Trigonal In2Al2NSb3 from first principles

In2Al2NSb3 was built from In2Al2NP3 (P3m1; itself made from InP by substitution) by replacing P by Sb.

How was it computed?
r2SCAN: meta-GGA DFT (our DFT code), gave the structure
HSE06: hybrid DFT (our DFT code), relaxed for itself
PBEsol: plane-wave DFT (our DFT code), relaxed for itself

Computing times, on virtual CPUs of a shared AMD EPYC server
Method | k-points | One run
r2SCAN (our DFT code) | 12×12×3 | 1.7 min on 1 CPU
r2SCAN (VASP) | 12×12×3 | not given
PBEsol (our DFT code) | 12×12×3 | 53 s on 1 CPU
LAK (VASP) | 12×12×3 | not given
TASK (VASP) | 12×12×3 | not given
HSE06 (our DFT code) | 11×11×3 | 71 s on 8 CPUs
One run is the wall time to compute the 8-atom cell from scratch, at fixed geometry with those k-points, plus any analysis of its bands, orbitals and charges, which differs between methods.

The hardness isn't simulated, but is estimated as 0.151 times the shear modulus, by Teter's empirical rule. In tests on known covalent crystals, that was typically within 20% of the measured hardness, and at times 50% off. It leaves out the hardening of real samples by alloying, dopants and other defects. HSE06 tends to make a metal's bands too wide and its moments too large, so a GGA is often nearer to measurement.

Where are the atoms?
{"space_group": "P3m1 (No. 156)", "abc_angstrom": [4.222, 4.222, 14.045], "angles": [90, 90, 120], "sites": [["N", "1b", 0.3333, 0.6667, 0.1887], ["Al", "1c", 0.6667, 0.3333, 0.754], ["Al", "1b", 0.3333, 0.6667, 0.4938], ["Sb", "1c", 0.6667, 0.3333, 0.4263], ["Sb", "1c", 0.6667, 0.3333, 0.9432], ["Sb", "1b", 0.3333, 0.6667, 0.6852], ["In", "1c", 0.6667, 0.3333, 0.2226], ["In", "1b", 0.3333, 0.6667, 0.0362]]}

What does the calculation predict?
Method | Formation energy (eV/atom) | Volume per atom (Å³) | Bulk modulus (GPa) | Vickers hardness estimate (GPa)
r2SCAN | 0.023 | 27.10 | n/a | n/a
HSE06 | 0.072 | 26.93 | 58 | 3.0
PBEsol | 0.141 | 26.74 | 55 | 3.1

It has no band gap in r2SCAN. It has none in HSE06 either.

What is known of its stability?
At 0 K, r2SCAN finds no imaginary vibration at the zone centre. In r2SCAN it is unstable against its elements.